Relaxed structures: Na4HgP2

In Na4HgP2, one P atom in 8 was replaced by C, Si or Ge. All runs used one cell of 28 atoms, in which the atoms and the lattice relaxed.

C substituting for P in Na4HgP2 (R-3m), 1 in 8, spin-polarized, relaxed in r2SCAN:
{"group": "R3m", "cell": {"a": 9.861, "c": 25.208}, "sites": [["C", "3a", 0, 0, 0.9075], ["Hg", "3a", 0, 0, 0.9899], ["Hg", "9b", 0.0005, 0.5002, 0.001], ["Na", "3a", 0, 0, 0.2041], ["Na", "3a", 0, 0, 0.405], ["Na", "3a", 0, 0, 0.5935], ["Na", "3a", 0, 0, 0.8031], ["Na", "9b", 0.002, 0.501, 0.3998], ["Na", "9b", 0.0026, 0.5013, 0.7928], ["Na", "9b", 0.006, 0.503, 0.5994], ["Na", "9b", 0.1736, 0.3473, 0.542], ["P", "3a", 0, 0, 0.0863], ["P", "9b", 0.0012, 0.5006, 0.9064], ["P", "9b", 0.1671, 0.3342, 0.4288]]}

C substituting for P in Na4HgP2 (R-3m), 1 in 8, spin-polarized, relaxed in PBEsol:
{"group": "R3m", "cell": {"a": 9.854, "c": 25.033}, "sites": [["C", "3a", 0, 0, 0.9077], ["Hg", "3a", 0, 0, 0.9898], ["Hg", "9b", 0.0003, 0.5001, 0.0009], ["Na", "3a", 0, 0, 0.2044], ["Na", "3a", 0, 0, 0.4046], ["Na", "3a", 0, 0, 0.5926], ["Na", "3a", 0, 0, 0.8035], ["Na", "9b", 0.0024, 0.5012, 0.7922], ["Na", "9b", 0.0024, 0.5012, 0.3995], ["Na", "9b", 0.0055, 0.5027, 0.5997], ["Na", "9b", 0.1748, 0.3496, 0.543], ["P", "3a", 0, 0, 0.0864], ["P", "9b", 0.0011, 0.5006, 0.9061], ["P", "9b", 0.167, 0.3341, 0.429]]}

Si substituting for P in Na4HgP2 (R-3m), 1 in 8, spin-polarized, relaxed in r2SCAN:
{"group": "R3m", "cell": {"a": 9.985, "c": 25.731}, "sites": [["Hg", "3a", 0, 0, 0.9989], ["Hg", "9b", 0.0002, 0.5001, 0.0002], ["Na", "3a", 0, 0, 0.2091], ["Na", "3a", 0, 0, 0.4002], ["Na", "3a", 0, 0, 0.5974], ["Na", "3a", 0, 0, 0.7941], ["Na", "9b", 0.0028, 0.5014, 0.5988], ["Na", "9b", 0.0065, 0.5033, 0.3998], ["Na", "9b", 0.1677, 0.3355, 0.5399], ["Na", "9b", 0.1701, 0.3403, 0.1283], ["P", "3a", 0, 0, 0.9048], ["P", "9b", 0.0008, 0.5004, 0.0932], ["P", "9b", 0.1669, 0.3339, 0.2409], ["Si", "3a", 0, 0, 0.0929]]}

Si substituting for P in Na4HgP2 (R-3m), 1 in 8, spin-polarized, relaxed in PBEsol:
{"group": "R3m", "cell": {"a": 9.971, "c": 25.562}, "sites": [["Hg", "3a", 0, 0, 0.0009], ["Hg", "9b", 0.1667, 0.3333, 0.3332], ["Na", "3a", 0, 0, 0.2065], ["Na", "3a", 0, 0, 0.4024], ["Na", "3a", 0, 0, 0.6], ["Na", "3a", 0, 0, 0.7905], ["Na", "9b", 0.0021, 0.5011, 0.793], ["Na", "9b", 0.0062, 0.5031, 0.2058], ["Na", "9b", 0.1681, 0.3361, 0.7341], ["Na", "9b", 0.1694, 0.3387, 0.9338], ["P", "3a", 0, 0, 0.0952], ["P", "9b", 0.0005, 0.5003, 0.0927], ["P", "9b", 0.167, 0.3341, 0.24], ["Si", "3a", 0, 0, 0.9066]]}

Ge substituting for P in Na4HgP2 (R-3m), 1 in 8, spin-polarized, relaxed in r2SCAN:
{"group": "R3m", "cell": {"a": 9.987, "c": 25.763}, "sites": [["Ge", "3a", 0, 0, 0.0946], ["Hg", "3a", 0, 0, 0.9982], ["Hg", "9b", 0.0001, 0.5001, 0.0002], ["Na", "3a", 0, 0, 0.2101], ["Na", "3a", 0, 0, 0.3997], ["Na", "3a", 0, 0, 0.5975], ["Na", "3a", 0, 0, 0.7938], ["Na", "9b", 0.0033, 0.5016, 0.5985], ["Na", "9b", 0.0063, 0.5031, 0.3997], ["Na", "9b", 0.1678, 0.3356, 0.5397], ["Na", "9b", 0.1709, 0.3417, 0.1284], ["P", "3a", 0, 0, 0.9043], ["P", "9b", 0.0009, 0.5004, 0.093], ["P", "9b", 0.167, 0.3339, 0.2409]]}

Ge substituting for P in Na4HgP2 (R-3m), 1 in 8, spin-polarized, relaxed in PBEsol:
{"group": "R3m", "cell": {"a": 9.976, "c": 25.598}, "sites": [["Ge", "3a", 0, 0, 0.9048], ["Hg", "3a", 0, 0, 0.0015], ["Hg", "9b", 0, 0.5, 0.9999], ["Na", "3a", 0, 0, 0.2068], ["Na", "3a", 0, 0, 0.4023], ["Na", "3a", 0, 0, 0.6006], ["Na", "3a", 0, 0, 0.7892], ["Na", "9b", 0.0024, 0.5012, 0.7931], ["Na", "9b", 0.0081, 0.504, 0.2056], ["Na", "9b", 0.1683, 0.3367, 0.7344], ["Na", "9b", 0.1694, 0.3388, 0.9339], ["P", "3a", 0, 0, 0.0957], ["P", "9b", 0.0006, 0.5003, 0.0927], ["P", "9b", 0.1671, 0.3342, 0.2401]]}
